Co2In (C2/m)

Co2In was built from Cu2In (P63/mmc) by relaxing it anew from a structure of space group C2/m, then replacing Cu by Co.

Method
We optimised the atoms and lattice with plane-wave PBEsol in VASP, keeping the symmetry. For comparison we relaxed it with the machine-learned potential MACE-MPA-0.

Computing times, on virtual CPUs of a shared Intel Xeon server
Method | k-points | One run
PBEsol (VASP) | 12×12×6 | 3.8 min on 6 CPUs
MACE-MPA-0 | n/a | under 1 s on 1 CPU
One run is the wall time to compute the 6-atom cell from scratch, at fixed geometry with those k-points, plus any analysis of its bands, orbitals and charges, which differs between methods.

The density of states is a broadened average over interpolated bands, and can be 20% or more from the value at the Fermi level itself. The spins were started parallel, and another order may lie lower.

Structure
The crystal is monoclinic (C2/m). Its primitive cell in JSON:
{"lattice_angstrom": [[0.0, -2.7814, 0.0], [-4.8166, 1.3907, -0.0115], [2.3324, 0.0, -6.0935]], "species": ["Co", "Co", "Co", "Co", "In", "In"], "fractional": [[0.9628, 0.9256, 0.748], [0.0372, 0.0744, 0.252], [0.6343, 0.2686, 0.0293], [0.3657, 0.7314, 0.9707], [0.6672, 0.3343, 0.6392], [0.3328, 0.6657, 0.3608]]}

Properties
Formation energy (eV/atom): PBEsol gives 0.200, MACE-MPA-0 gives 0.212
Spin moment per atom (μB): PBEsol gives 0.94
Volume per atom (Å³): PBEsol gives 13.62, MACE-MPA-0 gives 14.25
Bulk modulus (GPa): MACE-MPA-0 gives 119
Density of states at E_F (states/eV per atom): PBEsol gives 1.08

It has no band gap in PBEsol, and the states at the Fermi level are mainly Co d.

Stability
At 0 K, MACE-MPA-0 finds no imaginary vibration in a supercell of 24 atoms. In PBEsol it is unstable against its elements.